Crystal record: Sr2FeCuP2 (P-6m2)

Sr2FeCuP2 was derived from Sr2NiCuP2 (P-6m2) by replacing Ni by Fe.

Method
We optimised the atoms and lattice with plane-wave r2SCAN in our DFT code, keeping the symmetry. For comparison we relaxed it with the hybrid HSE06 (our DFT code) and PBEsol (our DFT code).

Computing times, on virtual CPUs of a shared AMD EPYC server
Method | k-points | One run
r2SCAN (our DFT code) | 11×11×5 | 1.7 min on 1 CPU
PBEsol (our DFT code) | 11×11×5 | 58 s on 1 CPU
r2SCAN+SOC (VASP) | 11×11×5 | not given
LAK (VASP) | 11×11×5 | not given
MS0 (VASP) | 11×11×5 | not given
HSE06 (our DFT code) | 9×9×4 | 59 s on 8 CPUs
One run is the wall time to compute the 6-atom cell from scratch, at fixed geometry with those k-points, plus any analysis of its bands, orbitals and charges, which differs between methods.

r2SCAN tends to overstate a metal's moments. The formation energy's elemental references include orthorhombic P. HSE06 tends to make a metal's bands too wide and its moments too large, so a GGA is often nearer to measurement. Bulk Sr2FeCuP2 was computed with parallel spins. At its relaxed geometry under PBEsol, the lower of two antiparallel starts ends about 45 meV per magnetic atom lower, so the moment, gap and stability given are not the ground state's. That test may not hold for r2SCAN, which finds much larger moments.

Structure
The crystal is hexagonal (P-6m2). Its primitive cell in extended XYZ format, in Å:
6
Lattice="4.0877 0 0 -2.0438 3.54 0 0 0 8.8295" pbc="T T T"
P 0 2.36 4.415
P 2.044 1.18 0
Fe 0 2.36 0
Cu 2.044 1.18 4.415
Sr 0 0 2.285
Sr 0 0 6.544

Properties
Formation energy (eV/atom): r2SCAN gives −0.775, HSE06 gives −0.778, PBEsol gives −0.677
Spin moment per atom (μB): r2SCAN gives 0.52, HSE06 gives 0.54, PBEsol gives 0.35
Volume per atom (Å³): r2SCAN gives 21.29, HSE06 gives 21.55, PBEsol gives 20.01
Bulk modulus (GPa): r2SCAN gives 67, PBEsol gives 71

It has no band gap in r2SCAN, and the states at the Fermi level are mainly Fe d and Sr d. It has none in HSE06 either. PBEsol+DMFT in the program w2dynamics has no result, as its Monte Carlo chains stayed in different states.

Stability
At 0 K, PBEsol finds no imaginary vibration at the zone centre, though HSE06 finds it unstable in this magnetic order.